Relaxed structures: C14H14NiO16

In C14H14NiO16, every Ni atom was replaced by Pd or Pt. Each began in the structure of C14H14NiO16, and the atoms and the lattice relaxed within its symmetry.

C14H14NiO16 (P-1), spin-polarized, relaxed in r2SCAN+rVV10 (our DFT code):
{"group": "P-1", "cell": {"a": 5.093, "b": 5.718, "c": 14.291, "alpha": 101.51, "beta": 95.54, "gamma": 91.67}, "sites": [["C", "2i", 0.0529, 0.2641, 0.346], ["C", "2i", 0.1424, 0.4808, 0.2134], ["C", "2i", 0.1929, 0.3042, 0.2618], ["C", "2i", 0.2733, 0.4979, 0.1303], ["C", "2i", 0.2937, 0.0312, 0.846], ["C", "2i", 0.4717, 0.3247, 0.1088], ["C", "2i", 0.4916, 0.8432, 0.8372], ["H", "2i", 0.0038, 0.3931, 0.7644], ["H", "2i", 0.0154, 0.1707, 0.9158], ["H", "2i", 0.2319, 0.3549, 0.6213], ["H", "2i", 0.2749, 0.6797, 0.5357], ["H", "2i", 0.3257, 0.1314, 0.6594], ["H", "2i", 0.4109, 0.6723, 0.9504], ["H", "2i", 0.4154, 0.769, 0.4528], ["Ni", "1b", 0, 0, 0.5], ["O", "2i", 0.154, 0.0455, 0.9188], ["O", "2i", 0.1641, 0.1334, 0.3969], ["O", "2i", 0.1653, 0.6417, 0.645], ["O", "2i", 0.2212, 0.6503, 0.0798], ["O", "2i", 0.2451, 0.7239, 0.4727], ["O", "2i", 0.2675, 0.1548, 0.7856], ["O", "2i", 0.2926, 0.1916, 0.6002], ["O", "2i", 0.3696, 0.1406, 0.2368]]}

C14H14NiO16 (P-1), spin-polarized, relaxed in rVV10 (our DFT code):
{"group": "P-1", "cell": {"a": 5.161, "b": 5.796, "c": 14.333, "alpha": 101.54, "beta": 95.6, "gamma": 91.06}, "sites": [["C", "2i", 0.0535, 0.2649, 0.3452], ["C", "2i", 0.143, 0.4789, 0.2118], ["C", "2i", 0.193, 0.3046, 0.2612], ["C", "2i", 0.2749, 0.4943, 0.1289], ["C", "2i", 0.2938, 0.0336, 0.8465], ["C", "2i", 0.4729, 0.3217, 0.1078], ["C", "2i", 0.4895, 0.8448, 0.8379], ["H", "2i", 0.0034, 0.3949, 0.7669], ["H", "2i", 0.0145, 0.1743, 0.9168], ["H", "2i", 0.2316, 0.356, 0.6208], ["H", "2i", 0.2763, 0.6791, 0.5358], ["H", "2i", 0.3265, 0.135, 0.6608], ["H", "2i", 0.4107, 0.6754, 0.9517], ["H", "2i", 0.4168, 0.7683, 0.4524], ["Ni", "1b", 0, 0, 0.5], ["O", "2i", 0.1527, 0.048, 0.9196], ["O", "2i", 0.1637, 0.1316, 0.3958], ["O", "2i", 0.1643, 0.6396, 0.6452], ["O", "2i", 0.2227, 0.646, 0.0776], ["O", "2i", 0.2471, 0.7218, 0.472], ["O", "2i", 0.2693, 0.159, 0.7864], ["O", "2i", 0.2947, 0.1928, 0.6004], ["O", "2i", 0.3712, 0.1406, 0.2367]]}

C14H14NiO16 (P-1), spin-polarized, relaxed in vdW-DF (SIESTA):
{"group": "P-1", "cell": {"a": 5.203, "b": 5.913, "c": 14.595, "alpha": 101.19, "beta": 95.95, "gamma": 91.1}, "sites": [["C", "2i", 0.0583, 0.2643, 0.3463], ["C", "2i", 0.1462, 0.4795, 0.2133], ["C", "2i", 0.1979, 0.3045, 0.2625], ["C", "2i", 0.2747, 0.4941, 0.1295], ["C", "2i", 0.2915, 0.0322, 0.8449], ["C", "2i", 0.4733, 0.3215, 0.1084], ["C", "2i", 0.488, 0.8441, 0.8365], ["H", "2i", 0.0007, 0.6065, 0.2354], ["H", "2i", 0.0175, 0.1722, 0.9152], ["H", "2i", 0.2294, 0.3543, 0.6204], ["H", "2i", 0.2726, 0.6817, 0.5383], ["H", "2i", 0.3262, 0.1369, 0.6596], ["H", "2i", 0.41, 0.677, 0.9512], ["H", "2i", 0.4191, 0.7694, 0.4574], ["Ni", "1b", 0, 0, 0.5], ["O", "2i", 0.1525, 0.0468, 0.9181], ["O", "2i", 0.1569, 0.6365, 0.6435], ["O", "2i", 0.1663, 0.1274, 0.3955], ["O", "2i", 0.2193, 0.6434, 0.0783], ["O", "2i", 0.2481, 0.7268, 0.4755], ["O", "2i", 0.2658, 0.1559, 0.7848], ["O", "2i", 0.2937, 0.1949, 0.6001], ["O", "2i", 0.3751, 0.1416, 0.238]]}

C14H14PtO16 (P-1), relaxed in rVV10 (our DFT code):
{"group": "P-1", "cell": {"a": 5.234, "b": 6.569, "c": 12.746, "alpha": 83.45, "beta": 88.98, "gamma": 82.79}, "sites": [["C", "2i", 0.0038, 0.4934, 0.8399], ["C", "2i", 0.028, 0.1759, 0.2528], ["C", "2i", 0.1011, 0.9618, 0.6659], ["C", "2i", 0.1896, 0.2993, 0.8548], ["C", "2i", 0.2195, 0.4619, 0.1066], ["C", "2i", 0.2504, 0.1152, 0.2021], ["C", "2i", 0.3642, 0.2572, 0.1256], ["H", "2i", 0.139, 0.2659, 0.5312], ["H", "2i", 0.2432, 0.0177, 0.9197], ["H", "2i", 0.2862, 0.579, 0.0484], ["H", "2i", 0.293, 0.6896, 0.3714], ["H", "2i", 0.3145, 0.3794, 0.4353], ["H", "2i", 0.3428, 0.9575, 0.2178], ["H", "2i", 0.4834, 0.4375, 0.6839], ["O", "2i", 0.0086, 0.1482, 0.6468], ["O", "2i", 0.0989, 0.6304, 0.7657], ["O", "2i", 0.1069, 0.1452, 0.917], ["O", "2i", 0.2266, 0.2499, 0.4621], ["O", "2i", 0.3024, 0.8701, 0.6231], ["O", "2i", 0.4032, 0.2934, 0.8125], ["O", "2i", 0.4264, 0.5695, 0.3842], ["O", "2i", 0.4274, 0.7918, 0.923], ["Pt", "1f", 0.5, 0, 0.5]]}

C14H14PtO16 (P-1), relaxed in vdW-DF (SIESTA):
{"group": "P-1", "cell": {"a": 5.377, "b": 6.68, "c": 12.814, "alpha": 83.89, "beta": 88.37, "gamma": 82.19}, "sites": [["C", "2i", 0.0054, 0.4924, 0.8382], ["C", "2i", 0.0246, 0.1788, 0.2532], ["C", "2i", 0.1041, 0.9586, 0.6653], ["C", "2i", 0.1909, 0.2982, 0.8527], ["C", "2i", 0.218, 0.4627, 0.1072], ["C", "2i", 0.247, 0.1161, 0.2017], ["C", "2i", 0.3623, 0.2573, 0.1255], ["H", "2i", 0.1373, 0.2581, 0.5343], ["H", "2i", 0.2446, 0.0205, 0.9179], ["H", "2i", 0.2825, 0.6827, 0.3695], ["H", "2i", 0.2836, 0.5805, 0.0488], ["H", "2i", 0.3065, 0.3747, 0.4389], ["H", "2i", 0.3384, 0.9575, 0.217], ["H", "2i", 0.4883, 0.4474, 0.6792], ["O", "2i", 0.0112, 0.1441, 0.6478], ["O", "2i", 0.1005, 0.628, 0.7643], ["O", "2i", 0.1094, 0.1456, 0.9155], ["O", "2i", 0.2261, 0.245, 0.465], ["O", "2i", 0.304, 0.8671, 0.6212], ["O", "2i", 0.4016, 0.292, 0.8097], ["O", "2i", 0.4104, 0.563, 0.3859], ["O", "2i", 0.4306, 0.793, 0.9228], ["Pt", "1f", 0.5, 0, 0.5]]}
